Relaxed structures: MgPbS2

Films of MgPbS2 with (010) faces were cut to different thicknesses. Each has the bulk's composition, and bare surfaces. Indices refer to the conventional cell of the ordered crystal (Pmmn). The in-plane lattice was held at the bulk's, and all atoms relaxed.

MgPbS2 (Pmmn), relaxed in r2SCAN (VASP):
{"group": "Pmmn", "origin": 2, "cell": {"a": 3.851, "b": 5.743, "c": 8.058}, "sites": [["Mg", "2a", 0.25, 0.25, 0.3847], ["Pb", "2a", 0.25, 0.25, 0.8671], ["S", "2b", 0.25, 0.75, 0.3973], ["S", "2b", 0.25, 0.75, 0.83]]}

The (010) surface of MgPbS2 (Pmmn), 8.5 Å film, relaxed in r2SCAN (VASP):
12
Lattice="8.0576 0 0 0 3.8508 0 0 0 18.6912" pbc="T T F"
S 6.722 0 6.449
Pb 1.024 1.925 6.504
S 3.206 0 6.733
Mg 5.006 1.925 6.817
Mg 3.073 0 9.346
Pb 6.995 0 9.346
S 1.277 1.925 9.346
S 4.877 1.925 9.346
Mg 5.006 1.925 11.874
S 3.206 0 11.958
S 6.722 0 12.242
Pb 1.024 1.925 12.187

The (010) surface of MgPbS2 (Pmmn), 8.5 Å film, relaxed in PBEsol (VASP):
12
Lattice="7.9581 0 0 0 3.8403 0 0 0 18.6912" pbc="T T F"
S 6.665 0 6.458
Pb 0.994 1.92 6.528
S 3.166 0 6.744
Mg 4.94 1.92 6.826
Mg 3.033 0 9.346
Pb 6.915 0 9.346
S 1.245 1.92 9.346
S 4.819 1.92 9.346
S 3.166 0 11.948
Mg 4.94 1.92 11.866
S 6.665 0 12.233
Pb 0.994 1.92 12.164

The (010) surface of MgPbS2 (Pmmn), 11.4 Å film, relaxed in r2SCAN (VASP):
16
Lattice="8.0576 0 0 0 3.8508 0 0 0 21.5368" pbc="T T F"
Pb 1.391 1.925 6.356
S 3.512 0 6.661
S 6.94 0 6.677
Mg 5.236 1.925 6.979
S 1.475 1.925 9.006
Mg 3.231 0 9.257
Pb 7.239 0 9.348
S 5.027 1.925 9.542
S 3.03 0 11.995
Pb 0.819 1.925 12.189
Mg 4.826 1.925 12.28
S 6.582 0 12.53
Mg 2.821 0 14.558
S 1.118 1.925 14.86
S 4.546 1.925 14.876
Pb 6.667 0 15.18

The (010) surface of MgPbS2 (Pmmn), 11.4 Å film, relaxed in PBEsol (VASP):
16
Lattice="7.9581 0 0 0 3.8403 0 0 0 21.5368" pbc="T T F"
Pb 1.292 1.92 6.411
S 3.422 0 6.697
S 6.844 0 6.679
Mg 5.133 1.92 6.998
S 1.413 1.92 9.063
Mg 3.166 0 9.272
Pb 7.12 0 9.373
S 4.95 1.92 9.559
S 3.008 0 11.978
Pb 0.838 1.92 12.164
Mg 4.792 1.92 12.264
S 6.545 0 12.474
Mg 2.825 0 14.538
S 4.536 1.92 14.839
S 1.114 1.92 14.858
Pb 6.666 0 15.126

The (010) surface of MgPbS2 (Pmmn), 14.2 Å film, relaxed in r2SCAN (VASP):
20
Lattice="8.0576 0 0 0 3.8508 0 0 0 24.3824" pbc="T T F"
S 6.714 0 6.488
Pb 1.074 1.925 6.462
S 3.246 0 6.702
Mg 5.01 1.925 6.88
S 1.295 1.925 9.227
Mg 3.079 0 9.278
Pb 6.992 0 9.304
S 4.838 1.925 9.472
S 3.156 0 12.191
S 6.727 0 12.191
Pb 1.028 1.925 12.191
Mg 4.962 1.925 12.191
S 4.838 1.925 14.911
Mg 3.079 0 15.104
Pb 6.992 0 15.078
S 1.295 1.925 15.155
Mg 5.01 1.925 17.502
S 3.246 0 17.68
S 6.714 0 17.895
Pb 1.074 1.925 17.921

The (010) surface of MgPbS2 (Pmmn), 14.2 Å film, relaxed in PBEsol (VASP):
20
Lattice="7.9581 0 0 0 3.8403 0 0 0 24.3824" pbc="T T F"
S 6.655 0 6.515
Pb 1.039 1.92 6.511
S 3.199 0 6.762
Mg 4.942 1.92 6.931
Mg 3.037 0 9.338
Pb 6.919 0 9.327
S 1.257 1.92 9.267
S 4.787 1.92 9.516
S 3.123 0 12.191
S 6.682 0 12.191
Pb 0.994 1.92 12.191
Mg 4.905 1.92 12.191
S 4.787 1.92 14.867
Mg 3.037 0 15.044
Pb 6.919 0 15.055
S 1.257 1.92 15.116
Mg 4.942 1.92 17.452
S 3.199 0 17.621
S 6.655 0 17.867
Pb 1.039 1.92 17.871

The (010) surface of MgPbS2 (Pmmn), 17.1 Å film, relaxed in r2SCAN (VASP):
24
Lattice="8.0576 0 0 0 3.8508 0 0 0 27.228" pbc="T T F"
Pb 1.554 1.925 6.341
S 3.676 0 6.635
S 7.11 0 6.626
Mg 5.408 1.925 6.928
S 1.657 1.925 9.005
Mg 3.416 0 9.238
Pb 7.404 0 9.318
S 5.195 1.925 9.491
S 3.261 0 12.063
Pb 1.135 1.925 12.141
Mg 5.039 1.925 12.189
S 6.73 0 12.42
S 1.327 1.925 14.808
Mg 3.019 0 15.039
Pb 6.923 0 15.087
S 4.797 1.925 15.165
S 2.862 0 17.737
Pb 0.654 1.925 17.91
Mg 4.642 1.925 17.99
S 6.401 0 18.223
Mg 2.649 0 20.3
S 0.947 1.925 20.602
S 4.381 1.925 20.593
Pb 6.504 0 20.887

The (010) surface of MgPbS2 (Pmmn), 17.1 Å film, relaxed in PBEsol (VASP):
24
Lattice="7.9581 0 0 0 3.8403 0 0 0 27.228" pbc="T T F"
Pb 1.352 1.92 6.449
S 6.913 0 6.641
S 3.484 0 6.722
Mg 5.204 1.92 6.987
S 1.505 1.92 9.127
Mg 3.268 0 9.302
Pb 7.181 0 9.367
S 5.024 1.92 9.557
S 3.192 0 12.153
Pb 1.066 1.92 12.156
Mg 4.954 1.92 12.288
S 6.68 0 12.374
Mg 3.004 0 14.94
S 1.278 1.92 14.854
Pb 6.892 0 15.072
S 4.766 1.92 15.075
S 2.934 0 17.671
Pb 0.777 1.92 17.861
Mg 4.691 1.92 17.926
S 6.453 0 18.101
Mg 2.754 0 20.241
S 4.474 1.92 20.506
S 1.045 1.92 20.587
Pb 6.606 0 20.779
